NaAuTe (P63mc)

The starting structure is a calculated one from the Open Quantum Materials Database.

Method
The geometry is from PBEsol (VASP, 520 eV cutoff) under symmetry constraints. Values from the hybrid HSE12s (VASP), r2SCAN (VASP) and PBEsol+D3(BJ) (Quantum ESPRESSO) follow a separate relaxation.

Computing times, on virtual CPUs of a shared Intel Xeon server
Method | k-points | One run
PBEsol (VASP) | 6×6×3 | not given
PBEsol+D3(BJ) (Quantum ESPRESSO) | 6×6×3 | 2.7 min on 1 CPU
r2SCAN (VASP) | 6×6×3 | not given
HSE12s (VASP) | 4×4×2 | not given
HSE06 (VASP) | 4×4×2 | not given
One run is the wall time to compute the 6-atom cell from scratch, at fixed geometry with those k-points, plus any analysis of its bands, orbitals and charges, which differs between methods. Semilocal runs correct the energies, forces and stresses of HSE12s (VASP) and HSE06 (VASP) for a coarse k-mesh, and a single run's time leaves them out.

HSE12s is a refit of the screened hybrid HSE06, with more exact exchange of half the range. A review of the runs doubts the volume per atom from r2SCAN (VASP), as this method may have relaxed the cell to another structure than the given one.

Structure
The crystal is hexagonal (P63mc). Its primitive cell in POSCAR format:
NaAuTe
1.0
4.6287 0 0
-2.3143 4.0086 0
0 0 8.381
Na Te Au
2 2 2
Direct
0 0 0.9945
0 0 0.4945
0.3333 0.6667 0.7495
0.6667 0.3333 0.2495
0.3333 0.6667 0.2294
0.6667 0.3333 0.7294

Properties
Property | Method and value
Formation energy (eV/atom) | PBEsol gives −0.485, r2SCAN gives −0.617, PBEsol+D3(BJ) gives −0.448
Volume per atom (Å³) | PBEsol gives 25.92, HSE12s gives 26.83, r2SCAN gives 26.59, PBEsol+D3(BJ) gives 22.41
Bulk modulus (GPa) | PBEsol gives 30
Shear modulus (GPa) | PBEsol gives 14
Debye temperature from elasticity (K) | PBEsol gives 154
Highest TO phonon at Γ (cm⁻¹) | PBEsol gives 146

It has no band gap in PBEsol. It has none in HSE12s either. Local-orbital PBEsol+D3(BJ) in the program SIESTA has no result, as it relaxes the crystal to another structure. mBEEF in the program VASP has no result, as its relaxation didn't settle in 14 steps.

Stability
At 0 K, PBEsol finds no imaginary vibration at the zone centre. The hybrid HSE06 in the program VASP and the machine-learned potential PET-MAD-S 1.6 relax the crystal into a higher symmetry, or very nearly so.